Monoclinic RbAgCdS2 from first principles

This crystal was built from KAgCdS2 (P2/c) by replacing K by Rb.

How was it computed?
Structure relaxed by r2SCAN in the program VASP. Also run on that structure: the hybrid r2SCANh (VASP). Relaxed separately: PBEsol (VASP) and the machine-learned potential PET-OMAD-S.

Computing times, on virtual CPUs of a shared Intel Xeon server
Method | k-points | One run
r2SCAN (VASP) | 4×5×4 | not given
r2SCAN (GPAW) | 4×5×4 | 7.8 min on 8 CPUs
PBEsol (VASP) | 4×5×4 | not given
OFR2 (VASP) | 4×5×4 | not given
r2SCANh (VASP) | 2×3×2 | not given
PET-OMAD-S | n/a | under 1 s on 1 CPU
One run is the wall time to compute the 10-atom cell from scratch, at fixed geometry with those k-points, plus any analysis of its bands, orbitals and charges, which differs between methods.

The formation energy's elemental references include the S8 molecule. r2SCANh is a global hybrid on r2SCAN.

Where are the atoms?
{"space_group": "P2/c (No. 13)", "abc_angstrom": [7.683, 6.04, 6.367], "angles": [90, 113.7, 90], "sites": [["S", "4g", 0.272, 0.213, 0.8893], ["Rb", "2e", 0, 0.2609, 0.25], ["Ag", "2b", 0.5, 0.5, 0], ["Cd", "2f", 0.5, 0.0001, 0.25]]}

What does the calculation predict?
Property | r2SCAN | r2SCANh | PBEsol | PET-OMAD-S
Band gap (eV) | 2.22 | 2.82 | 1.84 | n/a
Formation energy (eV/atom) | −0.825 | n/a | −0.664 | −0.661
Volume per atom (Å³) | 27.05 | n/a | 26.18 | 26.03
Bulk modulus (GPa) | n/a | n/a | n/a | 20
Harmonic-mean electron mass (m_e) | 0.371 | n/a | 0.359 | n/a
Harmonic-mean hole mass (m_e) | 0.95 | n/a | 0.86 | n/a

In r2SCAN the gap is indirect; the valence edge is mainly S p and Ag d. The hybrid HSE06 in the program VASP has no result, as it relaxes the crystal to another structure.

What is known of its stability?
At 0 K, PET-OMAD-S finds no imaginary vibration in a supercell of 80 atoms.